Relaxed structures: TaAu

In TaAu, every Ta atom was replaced by Fe, Zn or Nb. Each began in the structure of TaAu, and the atoms and the lattice relaxed within its symmetry.

TaAu (P4/mmm), relaxed in r2SCAN (our DFT code):
{"group": "P4/mmm", "cell": {"a": 2.885, "c": 4.157}, "sites": [["Au", "1d", 0.5, 0.5, 0.5], ["Ta", "1a", 0, 0, 0]]}

TaAu (P4/mmm), relaxed in LDA (VASP):
{"group": "P4/mmm", "cell": {"a": 2.844, "c": 4.125}, "sites": [["Au", "1d", 0.5, 0.5, 0.5], ["Ta", "1a", 0, 0, 0]]}

TaAu (P4/mmm), relaxed in mBEEF (VASP):
{"group": "P4/mmm", "cell": {"a": 2.85, "c": 4.116}, "sites": [["Au", "1d", 0.5, 0.5, 0.5], ["Ta", "1a", 0, 0, 0]]}

TaAu (P4/mmm), relaxed in r2SCAN+rVV10 (our DFT code):
{"group": "P4/mmm", "cell": {"a": 2.874, "c": 4.142}, "sites": [["Au", "1d", 0.5, 0.5, 0.5], ["Ta", "1a", 0, 0, 0]]}

FeAu (P4/mmm), spin-polarized, unstable to distortion according to a learned potential, relaxed in LDA (VASP):
{"group": "P4/mmm", "cell": {"a": 2.705, "c": 3.819}, "sites": [["Au", "1d", 0.5, 0.5, 0.5], ["Fe", "1a", 0, 0, 0]]}

FeAu (P4/mmm), spin-polarized, unstable to distortion according to a learned potential, relaxed in mBEEF (VASP):
{"group": "P4/mmm", "cell": {"a": 2.749, "c": 3.889}, "sites": [["Au", "1d", 0.5, 0.5, 0.5], ["Fe", "1a", 0, 0, 0]]}

FeAu (P4/mmm), spin-polarized, unstable to distortion according to a learned potential, relaxed in r2SCAN+rVV10 (our DFT code):
{"group": "P4/mmm", "cell": {"a": 2.769, "c": 3.871}, "sites": [["Au", "1d", 0.5, 0.5, 0.5], ["Fe", "1a", 0, 0, 0]]}

FeAu (P4/mmm), spin-polarized, unstable to distortion according to a learned potential, relaxed in HSE06 (our DFT code):
{"group": "P4/mmm", "cell": {"a": 2.812, "c": 3.961}, "sites": [["Au", "1d", 0.5, 0.5, 0.5], ["Fe", "1a", 0, 0, 0]]}

NbAu (P4/mmm), relaxed in r2SCAN (our DFT code):
{"group": "P4/mmm", "cell": {"a": 2.88, "c": 4.192}, "sites": [["Au", "1d", 0.5, 0.5, 0.5], ["Nb", "1a", 0, 0, 0]]}

NbAu (P4/mmm), relaxed in PBEsol (our DFT code):
{"group": "P4/mmm", "cell": {"a": 2.838, "c": 4.206}, "sites": [["Au", "1d", 0.5, 0.5, 0.5], ["Nb", "1a", 0, 0, 0]]}

NbAu (P4/mmm), relaxed in LDA (VASP):
{"group": "P4/mmm", "cell": {"a": 2.814, "c": 4.195}, "sites": [["Au", "1d", 0.5, 0.5, 0.5], ["Nb", "1a", 0, 0, 0]]}

NbAu (P4/mmm), relaxed in mBEEF (VASP):
{"group": "P4/mmm", "cell": {"a": 2.86, "c": 4.133}, "sites": [["Au", "1d", 0.5, 0.5, 0.5], ["Nb", "1a", 0, 0, 0]]}

NbAu (P4/mmm), relaxed in r2SCAN+rVV10 (our DFT code):
{"group": "P4/mmm", "cell": {"a": 2.868, "c": 4.181}, "sites": [["Au", "1d", 0.5, 0.5, 0.5], ["Nb", "1a", 0, 0, 0]]}

ZnAu (P4/mmm), held on the lattice of TaAu, relaxed in r2SCAN (our DFT code):
{"group": "P4/mmm", "cell": {"a": 2.885, "c": 4.157}, "sites": [["Au", "1d", 0.5, 0.5, 0.5], ["Zn", "1a", 0, 0, 0]]}

ZnAu (P4/mmm), held on the lattice of TaAu, relaxed in PBEsol (our DFT code):
{"group": "P4/mmm", "cell": {"a": 2.868, "c": 4.127}, "sites": [["Au", "1d", 0.5, 0.5, 0.5], ["Zn", "1a", 0, 0, 0]]}

ZnAu (P4/mmm), held on the lattice of TaAu, relaxed in LDA (VASP):
{"group": "P4/mmm", "cell": {"a": 2.844, "c": 4.124}, "sites": [["Au", "1d", 0.5, 0.5, 0.5], ["Zn", "1a", 0, 0, 0]]}

ZnAu (P4/mmm), held on the lattice of TaAu, relaxed in mBEEF (VASP):
{"group": "P4/mmm", "cell": {"a": 2.85, "c": 4.116}, "sites": [["Au", "1d", 0.5, 0.5, 0.5], ["Zn", "1a", 0, 0, 0]]}

ZnAu (P4/mmm), held on the lattice of TaAu, relaxed in r2SCAN+rVV10 (our DFT code):
{"group": "P4/mmm", "cell": {"a": 2.875, "c": 4.142}, "sites": [["Au", "1d", 0.5, 0.5, 0.5], ["Zn", "1a", 0, 0, 0]]}

ZnAu (P4/mmm), held on the lattice of TaAu, relaxed in HSE06 (our DFT code):
{"group": "P4/mmm", "cell": {"a": 2.882, "c": 4.169}, "sites": [["Au", "1d", 0.5, 0.5, 0.5], ["Zn", "1a", 0, 0, 0]]}
